Relaxed structures: V2CN

In V2CN, every V atom was replaced by Ni or Nb. Each began in the structure of V2CN, and the atoms and the lattice relaxed within its symmetry.

V2CN (P4/mmm), relaxed in LDA (Quantum ESPRESSO):
{"group": "P4/mmm", "cell": {"a": 2.873, "c": 4.068}, "sites": [["C", "1b", 0, 0, 0.5], ["N", "1c", 0.5, 0.5, 0], ["V", "1a", 0, 0, 0], ["V", "1d", 0.5, 0.5, 0.5]]}

V2CN (P4/mmm), relaxed in vdW-DF-C09 (SIESTA):
{"group": "P4/mmm", "cell": {"a": 2.908, "c": 4.119}, "sites": [["C", "1b", 0, 0, 0.5], ["N", "1c", 0.5, 0.5, 0], ["V", "1a", 0, 0, 0], ["V", "1d", 0.5, 0.5, 0.5]]}

Ni2CN (P4/mmm), unstable to distortion according to a learned potential, relaxed in LDA (Quantum ESPRESSO):
{"group": "P4/mmm", "cell": {"a": 2.807, "c": 4.023}, "sites": [["C", "1b", 0, 0, 0.5], ["N", "1c", 0.5, 0.5, 0], ["Ni", "1a", 0, 0, 0], ["Ni", "1d", 0.5, 0.5, 0.5]]}

Ni2CN (P4/mmm), unstable to distortion according to a learned potential, relaxed in r2SCAN (VASP):
{"group": "P4/mmm", "cell": {"a": 2.845, "c": 4.078}, "sites": [["C", "1b", 0, 0, 0.5], ["N", "1c", 0.5, 0.5, 0], ["Ni", "1a", 0, 0, 0], ["Ni", "1d", 0.5, 0.5, 0.5]]}

Ni2CN (P4/mmm), unstable to distortion according to a learned potential, relaxed in vdW-DF-C09 (SIESTA):
{"group": "P4/mmm", "cell": {"a": 2.847, "c": 4.09}, "sites": [["C", "1b", 0, 0, 0.5], ["N", "1c", 0.5, 0.5, 0], ["Ni", "1a", 0, 0, 0], ["Ni", "1d", 0.5, 0.5, 0.5]]}

Ni2CN (P4/mmm), held on the lattice of V2CN, spin-polarized, relaxed in PBE (VASP):
{"group": "P4/mmm", "cell": {"a": 2.925, "c": 4.14}, "sites": [["C", "1b", 0, 0, 0.5], ["N", "1c", 0.5, 0.5, 0], ["Ni", "1a", 0, 0, 0], ["Ni", "1d", 0.5, 0.5, 0.5]]}

Ni2CN (P4/mmm), held on the lattice of V2CN, spin-polarized, relaxed in LDA (Quantum ESPRESSO):
{"group": "P4/mmm", "cell": {"a": 2.873, "c": 4.068}, "sites": [["C", "1b", 0, 0, 0.5], ["N", "1c", 0.5, 0.5, 0], ["Ni", "1a", 0, 0, 0], ["Ni", "1d", 0.5, 0.5, 0.5]]}

Ni2CN (P4/mmm), held on the lattice of V2CN, spin-polarized, relaxed in r2SCAN (VASP) (doubtful):
{"group": "P4/mmm", "cell": {"a": 2.916, "c": 4.128}, "sites": [["C", "1b", 0, 0, 0.5], ["N", "1c", 0.5, 0.5, 0], ["Ni", "1a", 0, 0, 0], ["Ni", "1d", 0.5, 0.5, 0.5]]}
